In6Se5S (Cm)

The starting structure is that of InSe (R3m), with 1/6 of the Se replaced by S in one ordered arrangement.

Structure relaxed by PBE+D3(BJ) in a DFT program. Also run on that structure: r2SCAN+rVV10. Relaxed separately: the machine-learned potential MACE-MPA-0+D3(BJ).

Computing times, on virtual CPUs of a shared Intel Xeon (Granite Rapids) server
Method | k-points | One run
PBE+D3(BJ) | 6×6×6 | 2.8 min on 6 CPUs
r2SCAN+rVV10 | 6×6×6 | 4 min on 6 CPUs
MACE-MPA-0+D3(BJ) | n/a | under 1 s on 1 CPU
One run is the wall time to compute the 12-atom cell from scratch, at fixed geometry with those k-points, plus any analysis of its bands, orbitals and charges, which differs between methods.

The formation energy's elemental references include the S8 molecule.

data_In6Se5S
_symmetry_space_group_name_H-M 'Cm'
_symmetry_Int_Tables_number 8
_cell_length_a 16.696
_cell_length_b 4.013
_cell_length_c 12.42
_cell_angle_alpha 90
_cell_angle_beta 123.84
_cell_angle_gamma 90
loop_
_atom_site_label
_atom_site_fract_x
_atom_site_fract_y
_atom_site_fract_z
S1 0.7673 0 0.0582
Se1 0.8207 0 0.7952
Se2 0.1106 0 0.7259
Se3 0.1536 0 0.4618
Se4 0.4404 0 0.3869
Se5 0.4844 0 0.1275
In1 0.1528 0 0.9663
In2 0.0011 0 0.0014
In3 0.4846 0 0.629
In4 0.3347 0 0.6667
In5 0.8148 0 0.2919
In6 0.6658 0 0.3316

At 0 K, MACE-MPA-0+D3(BJ) finds no imaginary vibration in a supercell of 24 atoms.

Method | Band gap (eV) | Formation energy (eV/atom) | Volume per atom (Å³) | Bulk modulus (GPa)
PBE+D3(BJ) | 0.39 | −0.496 | 28.79 | n/a
MACE-MPA-0+D3(BJ) | n/a | −0.518 | 29.68 | 27
r2SCAN+rVV10 | 0.76 | n/a | n/a | n/a

In PBE+D3(BJ) the gap is direct; the conduction edge is mainly In s and Se p.